Relaxed structures: TaIrGe

Biaxial strain was applied to TaIrGe in the (110) plane. Positive strain is tensile. Indices refer to the conventional cell of the ordered crystal (F-43m). The atoms and the rest of the lattice relaxed, so that the only stress is the imposed one.

TaIrGe (F-43m), relaxed in SCAN+rVV10 (VASP):
{"group": "F-43m", "cell": {"a": 5.923}, "sites": [["Ge", "4b", 0, 0, 0.5], ["Ir", "4c", 0.25, 0.25, 0.25], ["Ta", "4a", 0, 0, 0]]}

TaIrGe (F-43m), -2% biaxial strain in the (110) plane, relaxed in r2SCAN (our DFT code):
{"group": "Imm2", "cell": {"a": 4.147, "b": 4.305, "c": 5.864}, "sites": [["Ge", "2a", 0, 0, 0.496], ["Ir", "2b", 0, 0.5, 0.25], ["Ta", "2a", 0, 0, 0.004]]}

TaIrGe (F-43m), -2% biaxial strain in the (110) plane, relaxed in PBEsol (our DFT code):
{"group": "Imm2", "cell": {"a": 4.131, "b": 4.292, "c": 5.842}, "sites": [["Ge", "2a", 0, 0, 0.5042], ["Ir", "2b", 0, 0.5, 0.75], ["Ta", "2a", 0, 0, 0.9958]]}

TaIrGe (F-43m), -2% biaxial strain in the (110) plane, relaxed in SCAN+rVV10 (VASP):
{"group": "Imm2", "cell": {"a": 4.104, "b": 4.261, "c": 5.805}, "sites": [["Ge", "2a", 0, 0, 0.5037], ["Ir", "2b", 0, 0.5, 0.7502], ["Ta", "2a", 0, 0, 0.9961]]}

TaIrGe (F-43m), -2% biaxial strain in the (110) plane, relaxed in rSCAN (GPAW):
{"group": "Imm2", "cell": {"a": 4.143, "b": 4.301, "c": 5.859}, "sites": [["Ge", "2a", 0, 0, 0.4961], ["Ir", "2b", 0, 0.5, 0.25], ["Ta", "2a", 0, 0, 0.004]]}

TaIrGe (F-43m), -1% biaxial strain in the (110) plane, relaxed in r2SCAN (our DFT code):
{"group": "Imm2", "cell": {"a": 4.189, "b": 4.269, "c": 5.924}, "sites": [["Ge", "2a", 0, 0, 0.502], ["Ir", "2b", 0, 0.5, 0.75], ["Ta", "2a", 0, 0, 0.998]]}

TaIrGe (F-43m), -1% biaxial strain in the (110) plane, relaxed in PBEsol (our DFT code):
{"group": "Imm2", "cell": {"a": 4.173, "b": 4.254, "c": 5.902}, "sites": [["Ge", "2a", 0, 0, 0.4978], ["Ir", "2b", 0, 0.5, 0.25], ["Ta", "2a", 0, 0, 0.0021]]}

TaIrGe (F-43m), -1% biaxial strain in the (110) plane, relaxed in SCAN+rVV10 (VASP):
{"group": "Imm2", "cell": {"a": 4.146, "b": 4.226, "c": 5.864}, "sites": [["Ge", "2a", 0, 0, 0.5025], ["Ir", "2b", 0, 0.5, 0.7498], ["Ta", "2a", 0, 0, 0.9977]]}

TaIrGe (F-43m), +1% biaxial strain in the (110) plane, relaxed in r2SCAN (our DFT code):
{"group": "Imm2", "cell": {"a": 4.193, "b": 4.273, "c": 6.044}, "sites": [["Ge", "2a", 0, 0, 0.5021], ["Ir", "2b", 0, 0.5, 0.7499], ["Ta", "2a", 0, 0, 0.998]]}

TaIrGe (F-43m), +1% biaxial strain in the (110) plane, relaxed in PBEsol (our DFT code):
{"group": "Imm2", "cell": {"a": 4.176, "b": 4.258, "c": 6.021}, "sites": [["Ge", "2a", 0, 0, 0.5023], ["Ir", "2b", 0, 0.5, 0.7499], ["Ta", "2a", 0, 0, 0.9978]]}

TaIrGe (F-43m), +1% biaxial strain in the (110) plane, relaxed in SCAN+rVV10 (VASP):
{"group": "Imm2", "cell": {"a": 4.151, "b": 4.23, "c": 5.982}, "sites": [["Ge", "2a", 0, 0, 0.502], ["Ir", "2b", 0, 0.5, 0.75], ["Ta", "2a", 0, 0, 0.998]]}

TaIrGe (F-43m), +1% biaxial strain in the (110) plane, relaxed in rSCAN (GPAW):
{"group": "Imm2", "cell": {"a": 4.189, "b": 4.27, "c": 6.038}, "sites": [["Ge", "2a", 0, 0, 0.5021], ["Ir", "2b", 0, 0.5, 0.7499], ["Ta", "2a", 0, 0, 0.998]]}

TaIrGe (F-43m), +2% biaxial strain in the (110) plane, relaxed in r2SCAN (our DFT code):
{"group": "Imm2", "cell": {"a": 4.155, "b": 4.316, "c": 6.103}, "sites": [["Ge", "2a", 0, 0, 0.4958], ["Ir", "2b", 0, 0.5, 0.2502], ["Ta", "2a", 0, 0, 0.004]]}

TaIrGe (F-43m), +2% biaxial strain in the (110) plane, relaxed in PBEsol (our DFT code):
{"group": "Imm2", "cell": {"a": 4.136, "b": 4.3, "c": 6.081}, "sites": [["Ge", "2a", 0, 0, 0.5046], ["Ir", "2b", 0, 0.5, 0.7498], ["Ta", "2a", 0, 0, 0.9956]]}

TaIrGe (F-43m), +2% biaxial strain in the (110) plane, relaxed in SCAN+rVV10 (VASP):
{"group": "Imm2", "cell": {"a": 4.115, "b": 4.272, "c": 6.042}, "sites": [["Ge", "2a", 0, 0, 0.5036], ["Ir", "2b", 0, 0.5, 0.7501], ["Ta", "2a", 0, 0, 0.9963]]}

TaIrGe (F-43m), +2% biaxial strain in the (110) plane, relaxed in rSCAN (GPAW):
{"group": "Imm2", "cell": {"a": 4.151, "b": 4.312, "c": 6.098}, "sites": [["Ge", "2a", 0, 0, 0.4958], ["Ir", "2b", 0, 0.5, 0.2502], ["Ta", "2a", 0, 0, 0.004]]}

TaIrGe (F-43m), +2% biaxial strain in the (110) plane, other dimensions held, relaxed in r2SCAN (our DFT code):
{"group": "Imm2", "cell": {"a": 4.231, "b": 4.316, "c": 6.103}, "sites": [["Ge", "2a", 0, 0, 0.498], ["Ir", "2b", 0, 0.5, 0.2501], ["Ta", "2a", 0, 0, 0.0019]]}

TaIrGe (F-43m), +2% biaxial strain in the (110) plane, other dimensions held, relaxed in PBEsol (our DFT code):
{"group": "Imm2", "cell": {"a": 4.215, "b": 4.3, "c": 6.081}, "sites": [["Ge", "2a", 0, 0, 0.5022], ["Ir", "2b", 0, 0.5, 0.7499], ["Ta", "2a", 0, 0, 0.9979]]}

TaIrGe (F-43m), +2% biaxial strain in the (110) plane, other dimensions held, relaxed in SCAN+rVV10 (VASP):
{"group": "Imm2", "cell": {"a": 4.188, "b": 4.272, "c": 6.042}, "sites": [["Ge", "2a", 0, 0, 0.5015], ["Ir", "2b", 0, 0.5, 0.7502], ["Ta", "2a", 0, 0, 0.9983]]}

TaIrGe (F-43m), +2% biaxial strain in the (110) plane, other dimensions held, relaxed in rSCAN (GPAW):
{"group": "Imm2", "cell": {"a": 4.227, "b": 4.312, "c": 6.098}, "sites": [["Ge", "2a", 0, 0, 0.498], ["Ir", "2b", 0, 0.5, 0.2501], ["Ta", "2a", 0, 0, 0.0019]]}
